Relaxed structures: YNi2Si2

Biaxial strain was applied to YNi2Si2 in the (110) plane. Positive strain is tensile. The atoms and the rest of the lattice relaxed, so that the only stress is the imposed one.

YNi2Si2 (I4/mmm), relaxed in rev-vdW-DF2 (Quantum ESPRESSO):
{"group": "I4/mmm", "cell": {"a": 3.952, "c": 9.493}, "sites": [["Ni", "4d", 0, 0.5, 0.25], ["Si", "4e", 0, 0, 0.3727], ["Y", "2a", 0, 0, 0]]}

YNi2Si2 (I4/mmm), relaxed in OFR2 (VASP):
{"group": "I4/mmm", "cell": {"a": 3.932, "c": 9.457}, "sites": [["Ni", "4d", 0, 0.5, 0.25], ["Si", "4e", 0, 0, 0.3722], ["Y", "2a", 0, 0, 0]]}

YNi2Si2 (I4/mmm), relaxed in r2SCAN+SOC (our DFT code):
{"group": "I4/mmm", "cell": {"a": 3.949, "c": 9.487}, "sites": [["Ni", "4d", 0, 0.5, 0.25], ["Si", "4e", 0, 0, 0.3718], ["Y", "2a", 0, 0, 0]]}

YNi2Si2 (I4/mmm), -2% biaxial strain in the (110) plane, relaxed in r2SCAN (our DFT code):
{"group": "Fmmm", "cell": {"a": 5.472, "b": 5.699, "c": 9.301}, "sites": [["Ni", "8f", 0.25, 0.25, 0.25], ["Si", "8i", 0, 0, 0.3712], ["Y", "4a", 0, 0, 0]]}

YNi2Si2 (I4/mmm), -2% biaxial strain in the (110) plane, relaxed in PBEsol (our DFT code):
{"group": "Fmmm", "cell": {"a": 5.437, "b": 5.666, "c": 9.267}, "sites": [["Ni", "8f", 0.25, 0.25, 0.25], ["Si", "8i", 0, 0, 0.3719], ["Y", "4a", 0, 0, 0]]}

YNi2Si2 (I4/mmm), -2% biaxial strain in the (110) plane, relaxed in OFR2 (VASP):
{"group": "Fmmm", "cell": {"a": 5.45, "b": 5.682, "c": 9.267}, "sites": [["Ni", "8f", 0.25, 0.25, 0.25], ["Si", "8i", 0, 0, 0.3716], ["Y", "4a", 0, 0, 0]]}

YNi2Si2 (I4/mmm), -2% biaxial strain in the (110) plane, relaxed in r2SCAN+SOC (our DFT code):
{"group": "Fmmm", "cell": {"a": 5.473, "b": 5.699, "c": 9.297}, "sites": [["Ni", "8f", 0.25, 0.25, 0.25], ["Si", "8i", 0, 0, 0.3712], ["Y", "4a", 0, 0, 0]]}

YNi2Si2 (I4/mmm), -2% biaxial strain in the (110) plane, relaxed in HSE06 (our DFT code):
{"group": "Fmmm", "cell": {"a": 5.498, "b": 5.721, "c": 9.187}, "sites": [["Ni", "8f", 0.25, 0.25, 0.25], ["Si", "8i", 0, 0, 0.37], ["Y", "4a", 0, 0, 0]]}

YNi2Si2 (I4/mmm), -2% biaxial strain in the (110) plane, relaxed in LDA (CP2K):
{"group": "Fmmm", "cell": {"a": 5.376, "b": 5.602, "c": 9.17}, "sites": [["Ni", "8f", 0.25, 0.25, 0.25], ["Si", "8i", 0, 0, 0.3721], ["Y", "4a", 0, 0, 0]]}

YNi2Si2 (I4/mmm), -1% biaxial strain in the (110) plane, relaxed in r2SCAN (our DFT code):
{"group": "Fmmm", "cell": {"a": 5.528, "b": 5.636, "c": 9.396}, "sites": [["Ni", "8f", 0.25, 0.25, 0.25], ["Si", "8i", 0, 0, 0.3716], ["Y", "4a", 0, 0, 0]]}

YNi2Si2 (I4/mmm), -1% biaxial strain in the (110) plane, relaxed in PBEsol (our DFT code):
{"group": "Fmmm", "cell": {"a": 5.492, "b": 5.602, "c": 9.362}, "sites": [["Ni", "8f", 0.25, 0.25, 0.25], ["Si", "8i", 0, 0, 0.3723], ["Y", "4a", 0, 0, 0]]}

YNi2Si2 (I4/mmm), -1% biaxial strain in the (110) plane, relaxed in OFR2 (VASP):
{"group": "Fmmm", "cell": {"a": 5.506, "b": 5.617, "c": 9.361}, "sites": [["Ni", "8f", 0.25, 0.25, 0.25], ["Si", "8i", 0, 0, 0.372], ["Y", "4a", 0, 0, 0]]}

YNi2Si2 (I4/mmm), -1% biaxial strain in the (110) plane, relaxed in r2SCAN+SOC (our DFT code):
{"group": "Fmmm", "cell": {"a": 5.529, "b": 5.638, "c": 9.392}, "sites": [["Ni", "8f", 0.25, 0.25, 0.25], ["Si", "8i", 0, 0, 0.3716], ["Y", "4a", 0, 0, 0]]}

YNi2Si2 (I4/mmm), -1% biaxial strain in the (110) plane, relaxed in HSE06 (our DFT code):
{"group": "Fmmm", "cell": {"a": 5.554, "b": 5.662, "c": 9.281}, "sites": [["Ni", "8f", 0.25, 0.25, 0.25], ["Si", "8i", 0, 0, 0.3703], ["Y", "4a", 0, 0, 0]]}

YNi2Si2 (I4/mmm), -1% biaxial strain in the (110) plane, relaxed in LDA (CP2K):
{"group": "Fmmm", "cell": {"a": 5.431, "b": 5.539, "c": 9.264}, "sites": [["Ni", "8f", 0.25, 0.25, 0.25], ["Si", "8i", 0, 0, 0.3725], ["Y", "4a", 0, 0, 0]]}

YNi2Si2 (I4/mmm), +1% biaxial strain in the (110) plane, relaxed in r2SCAN (our DFT code):
{"group": "Fmmm", "cell": {"a": 5.536, "b": 5.64, "c": 9.585}, "sites": [["Ni", "8f", 0.25, 0.25, 0.25], ["Si", "8i", 0, 0, 0.3718], ["Y", "4a", 0, 0, 0]]}

YNi2Si2 (I4/mmm), +1% biaxial strain in the (110) plane, relaxed in PBEsol (our DFT code):
{"group": "Fmmm", "cell": {"a": 5.498, "b": 5.603, "c": 9.551}, "sites": [["Ni", "8f", 0.25, 0.25, 0.25], ["Si", "8i", 0, 0, 0.3726], ["Y", "4a", 0, 0, 0]]}

YNi2Si2 (I4/mmm), +1% biaxial strain in the (110) plane, relaxed in OFR2 (VASP):
{"group": "Fmmm", "cell": {"a": 5.511, "b": 5.617, "c": 9.551}, "sites": [["Ni", "8f", 0.25, 0.25, 0.25], ["Si", "8i", 0, 0, 0.3723], ["Y", "4a", 0, 0, 0]]}

YNi2Si2 (I4/mmm), +1% biaxial strain in the (110) plane, relaxed in r2SCAN+SOC (our DFT code):
{"group": "Fmmm", "cell": {"a": 5.536, "b": 5.64, "c": 9.581}, "sites": [["Ni", "8f", 0.25, 0.25, 0.25], ["Si", "8i", 0, 0, 0.3718], ["Y", "4a", 0, 0, 0]]}

YNi2Si2 (I4/mmm), +1% biaxial strain in the (110) plane, relaxed in HSE06 (our DFT code):
{"group": "Fmmm", "cell": {"a": 5.561, "b": 5.666, "c": 9.468}, "sites": [["Ni", "8f", 0.25, 0.25, 0.25], ["Si", "8i", 0, 0, 0.3705], ["Y", "4a", 0, 0, 0]]}

YNi2Si2 (I4/mmm), +1% biaxial strain in the (110) plane, relaxed in LDA (CP2K):
{"group": "Fmmm", "cell": {"a": 5.435, "b": 5.541, "c": 9.451}, "sites": [["Ni", "8f", 0.25, 0.25, 0.25], ["Si", "8i", 0, 0, 0.3728], ["Y", "4a", 0, 0, 0]]}

YNi2Si2 (I4/mmm), +2% biaxial strain in the (110) plane, relaxed in r2SCAN (our DFT code):
{"group": "Fmmm", "cell": {"a": 5.488, "b": 5.695, "c": 9.68}, "sites": [["Ni", "8f", 0.25, 0.25, 0.25], ["Si", "8i", 0, 0, 0.3717], ["Y", "4a", 0, 0, 0]]}

YNi2Si2 (I4/mmm), +2% biaxial strain in the (110) plane, relaxed in PBEsol (our DFT code):
{"group": "Fmmm", "cell": {"a": 5.449, "b": 5.659, "c": 9.645}, "sites": [["Ni", "8f", 0.25, 0.25, 0.25], ["Si", "8i", 0, 0, 0.3727], ["Y", "4a", 0, 0, 0]]}

YNi2Si2 (I4/mmm), +2% biaxial strain in the (110) plane, relaxed in rev-vdW-DF2 (Quantum ESPRESSO):
{"group": "Fmmm", "cell": {"a": 5.49, "b": 5.701, "c": 9.682}, "sites": [["Ni", "8f", 0.25, 0.25, 0.25], ["Si", "8i", 0, 0, 0.3728], ["Y", "4a", 0, 0, 0]]}

YNi2Si2 (I4/mmm), +2% biaxial strain in the (110) plane, relaxed in OFR2 (VASP):
{"group": "Fmmm", "cell": {"a": 5.462, "b": 5.673, "c": 9.645}, "sites": [["Ni", "8f", 0.25, 0.25, 0.25], ["Si", "8i", 0, 0, 0.3723], ["Y", "4a", 0, 0, 0]]}

YNi2Si2 (I4/mmm), +2% biaxial strain in the (110) plane, relaxed in r2SCAN+SOC (our DFT code):
{"group": "Fmmm", "cell": {"a": 5.489, "b": 5.696, "c": 9.676}, "sites": [["Ni", "8f", 0.25, 0.25, 0.25], ["Si", "8i", 0, 0, 0.3717], ["Y", "4a", 0, 0, 0]]}

YNi2Si2 (I4/mmm), +2% biaxial strain in the (110) plane, relaxed in HSE06 (our DFT code):
{"group": "Fmmm", "cell": {"a": 5.506, "b": 5.722, "c": 9.562}, "sites": [["Ni", "8f", 0.25, 0.25, 0.25], ["Si", "8i", 0, 0, 0.3707], ["Y", "4a", 0, 0, 0]]}

YNi2Si2 (I4/mmm), +2% biaxial strain in the (110) plane, relaxed in LDA (CP2K):
{"group": "Fmmm", "cell": {"a": 5.385, "b": 5.596, "c": 9.545}, "sites": [["Ni", "8f", 0.25, 0.25, 0.25], ["Si", "8i", 0, 0, 0.3728], ["Y", "4a", 0, 0, 0]]}

YNi2Si2 (I4/mmm), +2% biaxial strain in the (110) plane, other dimensions held, relaxed in r2SCAN (our DFT code):
{"group": "Fmmm", "cell": {"a": 5.584, "b": 5.695, "c": 9.68}, "sites": [["Ni", "8f", 0.25, 0.25, 0.25], ["Si", "8i", 0, 0, 0.3709], ["Y", "4a", 0, 0, 0]]}

YNi2Si2 (I4/mmm), +2% biaxial strain in the (110) plane, other dimensions held, relaxed in PBEsol (our DFT code):
{"group": "Fmmm", "cell": {"a": 5.548, "b": 5.659, "c": 9.645}, "sites": [["Ni", "8f", 0.25, 0.25, 0.25], ["Si", "8i", 0, 0, 0.3718], ["Y", "4a", 0, 0, 0]]}

YNi2Si2 (I4/mmm), +2% biaxial strain in the (110) plane, other dimensions held, relaxed in OFR2 (VASP):
{"group": "Fmmm", "cell": {"a": 5.561, "b": 5.673, "c": 9.645}, "sites": [["Ni", "8f", 0.25, 0.25, 0.25], ["Si", "8i", 0, 0, 0.3714], ["Y", "4a", 0, 0, 0]]}

YNi2Si2 (I4/mmm), +2% biaxial strain in the (110) plane, other dimensions held, relaxed in r2SCAN+SOC (our DFT code):
{"group": "Fmmm", "cell": {"a": 5.584, "b": 5.696, "c": 9.676}, "sites": [["Ni", "8f", 0.25, 0.25, 0.25], ["Si", "8i", 0, 0, 0.3709], ["Y", "4a", 0, 0, 0]]}

YNi2Si2 (I4/mmm), +2% biaxial strain in the (110) plane, other dimensions held, relaxed in HSE06 (our DFT code):
{"group": "Fmmm", "cell": {"a": 5.61, "b": 5.722, "c": 9.562}, "sites": [["Ni", "8f", 0.25, 0.25, 0.25], ["Si", "8i", 0, 0, 0.3697], ["Y", "4a", 0, 0, 0]]}

YNi2Si2 (I4/mmm), +2% biaxial strain in the (110) plane, other dimensions held, relaxed in LDA (CP2K):
{"group": "Fmmm", "cell": {"a": 5.486, "b": 5.596, "c": 9.545}, "sites": [["Ni", "8f", 0.25, 0.25, 0.25], ["Si", "8i", 0, 0, 0.3719], ["Y", "4a", 0, 0, 0]]}
